Rb2WCl3I3 (R3m)

This crystal was modelled from Cs2TeCl3I3 (R3m; itself made from Cs2SnI6 by substitution) by replacing Cs by Rb, then replacing Te by W.

The geometry is from PBEsol (VASP, 450 eV cutoff) under symmetry constraints. Values from the machine-learned potential SevenNet-0 follow a separate relaxation.

Computing times, on virtual CPUs of a shared server
Method | k-points | One run
PBEsol (VASP) | 5×5×5 | 2.7 min on 2 CPUs
SevenNet-0 | n/a | under 1 s on 1 CPU
One run is the wall time to compute the 9-atom cell from scratch, at fixed geometry with those k-points, plus any analysis of its bands, orbitals and charges, which differs between methods.

A machine-learned potential finds that this structure, once disturbed, distorts and gains at least 8 meV per atom. The density of states is a broadened average over interpolated bands, and can be 20% or more from the value at the Fermi level itself. The formation energy's elemental references include the I2 molecule.

{"space_group": "R3m (No. 160, hexagonal axes)", "abc_angstrom": [7.696, 7.696, 17.931], "angles": [90, 90, 120], "sites": [["Cl", "9b", 0.5217, 0.0434, 0.2517], ["W", "3a", 0, 0, 0.9943], ["I", "9b", 0.1659, 0.3318, 0.0825], ["Rb", "3a", 0, 0, 0.7542], ["Rb", "3a", 0, 0, 0.2489]]}

Property | PBEsol | SevenNet-0
Formation energy (eV/atom) | −1.095 | −1.199
Volume per atom (Å³) | 34.06 | 38.85
Density of states at E_F (states/eV per atom) | 1.14 | n/a

It has no band gap in PBEsol, and the states at the Fermi level are mainly W d.

At 0 K, SevenNet-0 finds a vibration that is very soft or unstable.